Relaxed structures: Sr2ZnWO6

Biaxial strain was applied to Sr2ZnWO6 in the (001) plane. Positive strain is tensile. The atoms and the rest of the lattice relaxed, so that the only stress is the imposed one.

Sr2ZnWO6 (P21/c), -0.75% biaxial strain in the (001) plane, relaxed in PBE (GPAW):
{"group": "P2_1/c", "cell": {"a": 5.634, "b": 5.635, "c": 9.846, "beta": 124.86}, "sites": [["O", "4e", 0.2082, 0.0089, 0.7634], ["O", "4e", 0.2598, 0.7101, 0.5281], ["O", "4e", 0.3209, 0.2303, 0.5292], ["Sr", "4e", 0.2536, 0.0226, 0.2495], ["W", "2b", 0.5, 0, 0], ["Zn", "2c", 0, 0, 0.5]]}

Sr2ZnWO6 (P21/c), +0.75% biaxial strain in the (001) plane, relaxed in PBE (GPAW):
{"group": "P2_1/c", "cell": {"a": 5.719, "b": 5.72, "c": 9.779, "beta": 125.71}, "sites": [["O", "4e", 0.2013, 0.0103, 0.7602], ["O", "4e", 0.2674, 0.7109, 0.5298], ["O", "4e", 0.3227, 0.236, 0.5316], ["Sr", "4e", 0.2528, 0.0239, 0.2494], ["W", "2b", 0.5, 0, 0], ["Zn", "2c", 0, 0, 0.5]]}

Sr2ZnWO6 (P21/c), +1.5% biaxial strain in the (001) plane, relaxed in PBE (GPAW):
{"group": "P2_1/c", "cell": {"a": 5.761, "b": 5.763, "c": 9.752, "beta": 126.11}, "sites": [["O", "4e", 0.1984, 0.0112, 0.7586], ["O", "4e", 0.2698, 0.7098, 0.5304], ["O", "4e", 0.3248, 0.2377, 0.5325], ["Sr", "4e", 0.2523, 0.0252, 0.2494], ["W", "2b", 0.5, 0, 0], ["Zn", "2c", 0, 0, 0.5]]}

Sr2ZnWO6 (P21/c), +1.5% biaxial strain in the (001) plane, other dimensions held, relaxed in PBE (GPAW):
{"group": "P2_1/c", "cell": {"a": 5.761, "b": 5.763, "c": 9.859, "beta": 125.7}, "sites": [["O", "4e", 0.2028, 0.0112, 0.7611], ["O", "4e", 0.2671, 0.709, 0.5293], ["O", "4e", 0.3246, 0.2363, 0.5315], ["Sr", "4e", 0.2529, 0.0252, 0.2494], ["W", "2b", 0.5, 0, 0], ["Zn", "2c", 0, 0, 0.5]]}
